Relaxed structures: V4Mo3W

In V4Mo3W, every W atom was replaced by Al, Cr, Fe or Re. Each began in the structure of V4Mo3W, and the atoms and the lattice relaxed within its symmetry.

V4Mo3W (Fmmm), relaxed in r2SCAN+rVV10:
{"group": "Fmmm", "cell": {"a": 6.14, "b": 8.447, "c": 8.852}, "sites": [["Mo", "4b", 0, 0, 0.5], ["Mo", "8d", 0.25, 0, 0.25], ["V", "8c", 0, 0.25, 0.25], ["V", "8e", 0.25, 0.25, 0], ["W", "4a", 0, 0, 0]]}

V4Mo3W (Fmmm), relaxed in HISS:
{"group": "Fmmm", "cell": {"a": 6.074, "b": 8.276, "c": 9.059}, "sites": [["Mo", "4b", 0, 0, 0.5], ["Mo", "8d", 0.25, 0, 0.25], ["V", "8c", 0, 0.25, 0.25], ["V", "8e", 0.25, 0.25, 0], ["W", "4a", 0, 0, 0]]}

V4AlMo3 (Fmmm), relaxed in PBEsol:
{"group": "Fmmm", "cell": {"a": 6.092, "b": 8.493, "c": 8.685}, "sites": [["Al", "4a", 0, 0, 0], ["Mo", "4b", 0, 0, 0.5], ["Mo", "8d", 0.25, 0, 0.25], ["V", "8c", 0, 0.25, 0.25], ["V", "8e", 0.25, 0.25, 0]]}

V4AlMo3 (Fmmm), relaxed in r2SCAN+rVV10:
{"group": "Fmmm", "cell": {"a": 6.119, "b": 8.537, "c": 8.715}, "sites": [["Al", "4a", 0, 0, 0], ["Mo", "4b", 0, 0, 0.5], ["Mo", "8d", 0.25, 0, 0.25], ["V", "8c", 0, 0.25, 0.25], ["V", "8e", 0.25, 0.25, 0]]}

V4AlMo3 (Fmmm), relaxed in HSE06:
{"group": "Fmmm", "cell": {"a": 6.113, "b": 8.543, "c": 8.654}, "sites": [["Al", "4a", 0, 0, 0], ["Mo", "4b", 0, 0, 0.5], ["Mo", "8d", 0.25, 0, 0.25], ["V", "8c", 0, 0.25, 0.25], ["V", "8e", 0.25, 0.25, 0]]}

V4AlMo3 (Fmmm), relaxed in HISS:
{"group": "Fmmm", "cell": {"a": 6.096, "b": 8.547, "c": 8.62}, "sites": [["Al", "4a", 0, 0, 0], ["Mo", "4b", 0, 0, 0.5], ["Mo", "8d", 0.25, 0, 0.25], ["V", "8c", 0, 0.25, 0.25], ["V", "8e", 0.25, 0.25, 0]]}

V4CrMo3 (Fmmm), relaxed in PBEsol:
{"group": "Fmmm", "cell": {"a": 6.016, "b": 8.352, "c": 8.653}, "sites": [["Cr", "4a", 0, 0, 0], ["Mo", "4b", 0, 0, 0.5], ["Mo", "8d", 0.25, 0, 0.25], ["V", "8c", 0, 0.25, 0.25], ["V", "8e", 0.25, 0.25, 0]]}

V4CrMo3 (Fmmm), relaxed in r2SCAN+rVV10:
{"group": "Fmmm", "cell": {"a": 6.045, "b": 8.358, "c": 8.722}, "sites": [["Cr", "4a", 0, 0, 0], ["Mo", "4b", 0, 0, 0.5], ["Mo", "8d", 0.25, 0, 0.25], ["V", "8c", 0, 0.25, 0.25], ["V", "8e", 0.25, 0.25, 0]]}

V4CrMo3 (Fmmm), relaxed in HSE06:
{"group": "Fmmm", "cell": {"a": 5.996, "b": 8.24, "c": 8.853}, "sites": [["Cr", "4a", 0, 0, 0], ["Mo", "4b", 0, 0, 0.5], ["Mo", "8d", 0.25, 0, 0.25], ["V", "8c", 0, 0.25, 0.25], ["V", "8e", 0.25, 0.25, 0]]}

V4CrMo3 (Fmmm), relaxed in HISS:
{"group": "Fmmm", "cell": {"a": 5.979, "b": 8.153, "c": 8.952}, "sites": [["Cr", "4a", 0, 0, 0], ["Mo", "4b", 0, 0, 0.5], ["Mo", "8d", 0.25, 0, 0.25], ["V", "8c", 0, 0.25, 0.25], ["V", "8e", 0.25, 0.25, 0]]}

V4FeMo3 (Fmmm), relaxed in PBEsol:
{"group": "Fmmm", "cell": {"a": 5.987, "b": 8.336, "c": 8.603}, "sites": [["Fe", "4a", 0, 0, 0], ["Mo", "4b", 0, 0, 0.5], ["Mo", "8d", 0.25, 0, 0.25], ["V", "8c", 0, 0.25, 0.25], ["V", "8e", 0.25, 0.25, 0]]}

V4FeMo3 (Fmmm), relaxed in r2SCAN+rVV10:
{"group": "Fmmm", "cell": {"a": 6.01, "b": 8.352, "c": 8.661}, "sites": [["Fe", "4a", 0, 0, 0], ["Mo", "4b", 0, 0, 0.5], ["Mo", "8d", 0.25, 0, 0.25], ["V", "8c", 0, 0.25, 0.25], ["V", "8e", 0.25, 0.25, 0]]}

V4FeMo3 (Fmmm), relaxed in HSE06:
{"group": "Fmmm", "cell": {"a": 6.0, "b": 8.339, "c": 8.632}, "sites": [["Fe", "4a", 0, 0, 0], ["Mo", "4b", 0, 0, 0.5], ["Mo", "8d", 0.25, 0, 0.25], ["V", "8c", 0, 0.25, 0.25], ["V", "8e", 0.25, 0.25, 0]]}

V4FeMo3 (Fmmm), relaxed in HISS:
{"group": "Fmmm", "cell": {"a": 5.994, "b": 8.327, "c": 8.614}, "sites": [["Fe", "4a", 0, 0, 0], ["Mo", "4b", 0, 0, 0.5], ["Mo", "8d", 0.25, 0, 0.25], ["V", "8c", 0, 0.25, 0.25], ["V", "8e", 0.25, 0.25, 0]]}

V4ReMo3 (Fmmm), relaxed in PBEsol:
{"group": "Fmmm", "cell": {"a": 6.089, "b": 8.407, "c": 8.748}, "sites": [["Mo", "4b", 0, 0, 0.5], ["Mo", "8d", 0.25, 0, 0.25], ["Re", "4a", 0, 0, 0], ["V", "8c", 0, 0.25, 0.25], ["V", "8e", 0.25, 0.25, 0]]}

V4ReMo3 (Fmmm), relaxed in r2SCAN+rVV10:
{"group": "Fmmm", "cell": {"a": 6.111, "b": 8.423, "c": 8.806}, "sites": [["Mo", "4b", 0, 0, 0.5], ["Mo", "8d", 0.25, 0, 0.25], ["Re", "4a", 0, 0, 0], ["V", "8c", 0, 0.25, 0.25], ["V", "8e", 0.25, 0.25, 0]]}

V4ReMo3 (Fmmm), relaxed in HSE06:
{"group": "Fmmm", "cell": {"a": 6.078, "b": 8.347, "c": 8.863}, "sites": [["Mo", "4b", 0, 0, 0.5], ["Mo", "8d", 0.25, 0, 0.25], ["Re", "4a", 0, 0, 0], ["V", "8c", 0, 0.25, 0.25], ["V", "8e", 0.25, 0.25, 0]]}

V4ReMo3 (Fmmm), relaxed in HISS:
{"group": "Fmmm", "cell": {"a": 6.05, "b": 8.255, "c": 8.973}, "sites": [["Mo", "4b", 0, 0, 0.5], ["Mo", "8d", 0.25, 0, 0.25], ["Re", "4a", 0, 0, 0], ["V", "8c", 0, 0.25, 0.25], ["V", "8e", 0.25, 0.25, 0]]}
